Relaxed structures: Pd2Au8InSn

Biaxial strain was applied to Pd2Au8InSn in the (001) plane. Positive strain is tensile. Indices refer to the conventional cell of the ordered crystal (P-1). The atoms and the rest of the lattice relaxed, so that the only stress is the imposed one.

Pd2Au8InSn (P-1), -0.75% biaxial strain in the (001) plane, relaxed in r2SCAN (VASP):
{"group": "P-1", "cell": {"a": 5.211, "b": 6.267, "c": 7.123, "alpha": 107.41, "beta": 92.31, "gamma": 105.36}, "sites": [["Au", "2i", 0.0788, 0.7491, 0.078], ["Au", "2i", 0.1732, 0.5037, 0.6652], ["Au", "2i", 0.3324, 0.0004, 0.8374], ["Au", "2i", 0.4117, 0.7455, 0.4126], ["In", "1e", 0.5, 0.5, 0], ["Pd", "2i", 0.2487, 0.2461, 0.255], ["Sn", "1b", 0, 0, 0.5]]}

Pd2Au8InSn (P-1), -0.75% biaxial strain in the (001) plane, relaxed in PBEsol (VASP):
{"group": "P-1", "cell": {"a": 5.137, "b": 6.191, "c": 7.067, "alpha": 107.38, "beta": 92.15, "gamma": 104.86}, "sites": [["Au", "2i", 0.0796, 0.7499, 0.0781], ["Au", "2i", 0.1714, 0.5039, 0.6655], ["Au", "2i", 0.3335, 0.9999, 0.8366], ["Au", "2i", 0.4123, 0.7454, 0.4136], ["In", "1e", 0.5, 0.5, 0], ["Pd", "2i", 0.2487, 0.2466, 0.2543], ["Sn", "1b", 0, 0, 0.5]]}

Pd2Au8InSn (P-1), -1.5% biaxial strain in the (001) plane, relaxed in r2SCAN (VASP):
{"group": "P-1", "cell": {"a": 5.171, "b": 6.218, "c": 7.188, "alpha": 106.87, "beta": 92.25, "gamma": 105.35}, "sites": [["Au", "2i", 0.0786, 0.7493, 0.078], ["Au", "2i", 0.1728, 0.5036, 0.6653], ["Au", "2i", 0.3334, 0.0004, 0.8374], ["Au", "2i", 0.4118, 0.7456, 0.4127], ["In", "1e", 0.5, 0.5, 0], ["Pd", "2i", 0.2481, 0.2463, 0.2553], ["Sn", "1b", 0, 0, 0.5]]}

Pd2Au8InSn (P-1), -1.5% biaxial strain in the (001) plane, relaxed in PBEsol (VASP):
{"group": "P-1", "cell": {"a": 5.098, "b": 6.144, "c": 7.129, "alpha": 106.76, "beta": 92.18, "gamma": 104.85}, "sites": [["Au", "2i", 0.0793, 0.7501, 0.0782], ["Au", "2i", 0.1712, 0.5039, 0.6657], ["Au", "2i", 0.3344, 0.9999, 0.8365], ["Au", "2i", 0.4124, 0.7455, 0.4135], ["In", "1e", 0.5, 0.5, 0], ["Pd", "2i", 0.2482, 0.2467, 0.2547], ["Sn", "1b", 0, 0, 0.5]]}

Pd2Au8InSn (P-1), -2.25% biaxial strain in the (001) plane, relaxed in r2SCAN (VASP):
{"group": "P-1", "cell": {"a": 5.131, "b": 6.17, "c": 7.259, "alpha": 106.11, "beta": 92.31, "gamma": 105.33}, "sites": [["Au", "2i", 0.0781, 0.7496, 0.0781], ["Au", "2i", 0.1724, 0.5037, 0.6657], ["Au", "2i", 0.3346, 0.0003, 0.8372], ["Au", "2i", 0.4118, 0.7455, 0.4125], ["In", "1e", 0.5, 0.5, 0], ["Pd", "2i", 0.2474, 0.2462, 0.2557], ["Sn", "1b", 0, 0, 0.5]]}

Pd2Au8InSn (P-1), -2.25% biaxial strain in the (001) plane, relaxed in PBEsol (VASP):
{"group": "P-1", "cell": {"a": 5.058, "b": 6.096, "c": 7.198, "alpha": 105.94, "beta": 92.36, "gamma": 104.84}, "sites": [["Au", "2i", 0.0788, 0.7505, 0.0784], ["Au", "2i", 0.1709, 0.504, 0.6661], ["Au", "2i", 0.3354, 0.9996, 0.8362], ["Au", "2i", 0.4125, 0.7453, 0.4134], ["In", "1e", 0.5, 0.5, 0], ["Pd", "2i", 0.2477, 0.2467, 0.2549], ["Sn", "1b", 0, 0, 0.5]]}

Pd2Au8InSn (P-1), -2.25% biaxial strain in the (001) plane, other dimensions held, relaxed in r2SCAN (VASP):
{"group": "P-1", "cell": {"a": 5.132, "b": 6.173, "c": 7.046, "alpha": 107.49, "beta": 92.33, "gamma": 105.37}, "sites": [["Au", "2i", 0.0797, 0.7496, 0.0787], ["Au", "2i", 0.1724, 0.5025, 0.6652], ["Au", "2i", 0.3322, 0.0004, 0.8368], ["Au", "2i", 0.4125, 0.7462, 0.4136], ["In", "1e", 0.5, 0.5, 0], ["Pd", "2i", 0.2489, 0.2469, 0.2542], ["Sn", "1b", 0, 0, 0.5]]}

Pd2Au8InSn (P-1), -2.25% biaxial strain in the (001) plane, other dimensions held, relaxed in PBEsol (VASP):
{"group": "P-1", "cell": {"a": 5.06, "b": 6.099, "c": 6.993, "alpha": 107.5, "beta": 92.16, "gamma": 104.87}, "sites": [["Au", "2i", 0.0804, 0.7502, 0.0788], ["Au", "2i", 0.1711, 0.5028, 0.6656], ["Au", "2i", 0.3332, 0.0001, 0.8361], ["Au", "2i", 0.413, 0.746, 0.4144], ["In", "1e", 0.5, 0.5, 0], ["Pd", "2i", 0.2488, 0.2472, 0.2536], ["Sn", "1b", 0, 0, 0.5]]}
